Relaxed structures: TiTaNb

Films of TiTaNb with (100) faces were cut to different thicknesses. Each has the bulk's composition, and bare surfaces. The in-plane lattice was held at the bulk's, and all atoms relaxed.

TiTaNb (I4mm), relaxed in r2SCAN (VASP):
{"group": "I4mm", "cell": {"a": 3.312, "c": 9.69}, "sites": [["Nb", "2a", 0, 0, 0.3316], ["Ta", "2a", 0, 0, 0.674], ["Ti", "2a", 0, 0, 0.9997]]}

The (100) surface of TiTaNb (I4mm), 4.9 Å film, relaxed in r2SCAN (VASP):
9
Lattice="9.6871 0 0 0 3.3123 0 0 0 16.2718" pbc="T T F"
Ti 4.846 1.656 6.619
Ta 1.668 1.656 6.716
Nb 8.066 1.656 6.682
Nb 3.261 0 8.136
Ta 6.485 0 8.136
Ti 9.684 0 8.136
Ta 1.668 1.656 9.555
Nb 8.066 1.656 9.59
Ti 4.846 1.656 9.653

The (100) surface of TiTaNb (I4mm), 4.9 Å film, relaxed in PBEsol (VASP):
9
Lattice="9.6157 0 0 0 3.2711 0 0 0 16.2718" pbc="T T F"
Ti 4.809 1.636 6.649
Ta 1.632 1.636 6.721
Nb 8.032 1.636 6.691
Nb 3.236 0 8.136
Ta 6.437 0 8.136
Ti 9.611 0 8.136
Ta 1.632 1.636 9.551
Ti 4.809 1.636 9.623
Nb 8.032 1.636 9.58

The (100) surface of TiTaNb (I4mm), 6.5 Å film, relaxed in r2SCAN (VASP) (doubtful: the cells may differ in a second way, such as a distortion that only some of them made, so their differences needn't come from the stated change):
12
Lattice="9.6871 0 0 0 3.3123 0 0 0 17.9077" pbc="T T F"
Ti 4.888 1.656 6.549
Nb 8.266 1.656 6.584
Ta 1.423 1.656 6.697
Nb 3.161 0 7.979
Ta 6.602 0 8.038
Ti 9.668 0 8.428
Ti 4.824 1.656 9.48
Ta 1.758 1.656 9.869
Nb 8.004 1.656 9.929
Ta 6.267 0 11.211
Nb 3.423 0 11.324
Ti 0.045 0 11.359

The (100) surface of TiTaNb (I4mm), 6.5 Å film, relaxed in PBEsol (VASP) (doubtful: the cells may differ in a second way, such as a distortion that only some of them made, so their differences needn't come from the stated change):
12
Lattice="9.6157 0 0 0 3.2711 0 0 0 17.9077" pbc="T T F"
Ti 4.849 1.636 6.569
Nb 8.22 1.636 6.611
Ta 1.408 1.636 6.703
Nb 3.14 0 7.999
Ta 6.54 0 8.049
Ti 9.599 0 8.429
Ti 4.791 1.636 9.478
Ta 1.732 1.636 9.859
Nb 7.948 1.636 9.909
Ta 6.216 0 11.205
Ti 0.041 0 11.339
Nb 3.413 0 11.296

The (100) surface of TiTaNb (I4mm), 8.2 Å film, relaxed in r2SCAN (VASP):
15
Lattice="9.6871 0 0 0 3.3123 0 0 0 19.5435" pbc="T T F"
Ti 4.86 1.656 6.598
Nb 8.092 1.656 6.567
Ta 1.606 1.656 6.714
Nb 3.247 0 8.061
Ta 6.541 0 8.075
Ti 9.66 0 8.172
Ta 1.683 1.656 9.772
Ti 4.853 1.656 9.772
Nb 8.05 1.656 9.772
Ti 9.66 0 11.371
Nb 3.247 0 11.483
Ta 6.541 0 11.469
Ta 1.606 1.656 12.83
Ti 4.86 1.656 12.945
Nb 8.092 1.656 12.976

The (100) surface of TiTaNb (I4mm), 8.2 Å film, relaxed in PBEsol (VASP):
15
Lattice="9.6157 0 0 0 3.2711 0 0 0 19.5435" pbc="T T F"
Ti 4.816 1.636 6.618
Nb 8.047 1.636 6.61
Ta 1.586 1.636 6.725
Nb 3.228 0 8.078
Ta 6.475 0 8.085
Ti 9.598 0 8.192
Ta 1.672 1.636 9.772
Ti 4.827 1.636 9.772
Nb 7.991 1.636 9.772
Ti 9.598 0 11.352
Nb 3.228 0 11.466
Ta 6.475 0 11.459
Ta 1.586 1.636 12.819
Ti 4.816 1.636 12.925
Nb 8.047 1.636 12.934
